Relaxed structures: SrBi2Ta2O9

Biaxial strain was applied to SrBi2Ta2O9 in the (001) plane. Positive strain is tensile. The atoms and the rest of the lattice relaxed, so that the only stress is the imposed one.

SrBi2Ta2O9 (I4/mmm), unstable to distortion according to a learned potential, relaxed in r2SCAN (VASP):
{"group": "I4/mmm", "cell": {"a": 3.911, "c": 24.703}, "sites": [["Bi", "4e", 0, 0, 0.2004], ["O", "2b", 0, 0, 0.5], ["O", "4d", 0, 0.5, 0.25], ["O", "4e", 0, 0, 0.3375], ["O", "8g", 0, 0.5, 0.0774], ["Sr", "2a", 0, 0, 0], ["Ta", "4e", 0, 0, 0.4138]]}

SrBi2Ta2O9 (I4/mmm), unstable to distortion according to a learned potential, relaxed in PBEsol (VASP):
{"group": "I4/mmm", "cell": {"a": 3.902, "c": 24.551}, "sites": [["Bi", "4e", 0, 0, 0.2001], ["O", "2b", 0, 0, 0.5], ["O", "4d", 0, 0.5, 0.25], ["O", "4e", 0, 0, 0.3369], ["O", "8g", 0, 0.5, 0.0773], ["Sr", "2a", 0, 0, 0], ["Ta", "4e", 0, 0, 0.4138]]}

SrBi2Ta2O9 (I4/mmm), -1% biaxial strain in the (001) plane, relaxed in r2SCAN (VASP):
{"group": "I4/mmm", "cell": {"a": 3.872, "c": 24.965}, "sites": [["Bi", "4e", 0, 0, 0.2002], ["O", "2b", 0, 0, 0.5], ["O", "4d", 0, 0.5, 0.25], ["O", "4e", 0, 0, 0.3381], ["O", "8g", 0, 0.5, 0.077], ["Sr", "2a", 0, 0, 0], ["Ta", "4e", 0, 0, 0.4137]]}

SrBi2Ta2O9 (I4/mmm), -1% biaxial strain in the (001) plane, relaxed in PBEsol (VASP):
{"group": "I4/mmm", "cell": {"a": 3.863, "c": 24.82}, "sites": [["Bi", "4e", 0, 0, 0.1999], ["O", "2b", 0, 0, 0.5], ["O", "4d", 0, 0.5, 0.25], ["O", "4e", 0, 0, 0.3376], ["O", "8g", 0, 0.5, 0.0767], ["Sr", "2a", 0, 0, 0], ["Ta", "4e", 0, 0, 0.4138]]}

SrBi2Ta2O9 (I4/mmm), -2% biaxial strain in the (001) plane, relaxed in r2SCAN (VASP):
{"group": "I4/mmm", "cell": {"a": 3.833, "c": 25.231}, "sites": [["Bi", "4e", 0, 0, 0.2], ["O", "2b", 0, 0, 0.5], ["O", "4d", 0, 0.5, 0.25], ["O", "4e", 0, 0, 0.3385], ["O", "8g", 0, 0.5, 0.0765], ["Sr", "2a", 0, 0, 0], ["Ta", "4e", 0, 0, 0.4136]]}

SrBi2Ta2O9 (I4/mmm), -2% biaxial strain in the (001) plane, relaxed in PBEsol (VASP):
{"group": "I4/mmm", "cell": {"a": 3.824, "c": 25.089}, "sites": [["Bi", "4e", 0, 0, 0.1997], ["O", "2b", 0, 0, 0.5], ["O", "4d", 0, 0.5, 0.25], ["O", "4e", 0, 0, 0.3381], ["O", "8g", 0, 0.5, 0.0761], ["Sr", "2a", 0, 0, 0], ["Ta", "4e", 0, 0, 0.4137]]}

SrBi2Ta2O9 (I4/mmm), -3% biaxial strain in the (001) plane, relaxed in r2SCAN (VASP):
{"group": "I4/mmm", "cell": {"a": 3.793, "c": 25.511}, "sites": [["Bi", "4e", 0, 0, 0.1999], ["O", "2b", 0, 0, 0.5], ["O", "4d", 0, 0.5, 0.25], ["O", "4e", 0, 0, 0.3388], ["O", "8g", 0, 0.5, 0.076], ["Sr", "2a", 0, 0, 0], ["Ta", "4e", 0, 0, 0.4132]]}

SrBi2Ta2O9 (I4/mmm), -3% biaxial strain in the (001) plane, relaxed in PBEsol (VASP):
{"group": "I4/mmm", "cell": {"a": 3.785, "c": 25.372}, "sites": [["Bi", "4e", 0, 0, 0.1996], ["O", "2b", 0, 0, 0.5], ["O", "4d", 0, 0.5, 0.25], ["O", "4e", 0, 0, 0.3385], ["O", "8g", 0, 0.5, 0.0756], ["Sr", "2a", 0, 0, 0], ["Ta", "4e", 0, 0, 0.4134]]}

SrBi2Ta2O9 (I4/mmm), -3% biaxial strain in the (001) plane, other dimensions held, relaxed in r2SCAN (VASP):
{"group": "I4/mmm", "cell": {"a": 3.793, "c": 24.703}, "sites": [["Bi", "4e", 0, 0, 0.1993], ["O", "2b", 0, 0, 0.5], ["O", "4d", 0, 0.5, 0.25], ["O", "4e", 0, 0, 0.336], ["O", "8g", 0, 0.5, 0.0771], ["Sr", "2a", 0, 0, 0], ["Ta", "4e", 0, 0, 0.4123]]}

SrBi2Ta2O9 (I4/mmm), -3% biaxial strain in the (001) plane, other dimensions held, relaxed in PBEsol (VASP):
{"group": "I4/mmm", "cell": {"a": 3.785, "c": 24.551}, "sites": [["Bi", "4e", 0, 0, 0.1989], ["O", "2b", 0, 0, 0.5], ["O", "4d", 0, 0.5, 0.25], ["O", "4e", 0, 0, 0.3355], ["O", "8g", 0, 0.5, 0.0767], ["Sr", "2a", 0, 0, 0], ["Ta", "4e", 0, 0, 0.4123]]}
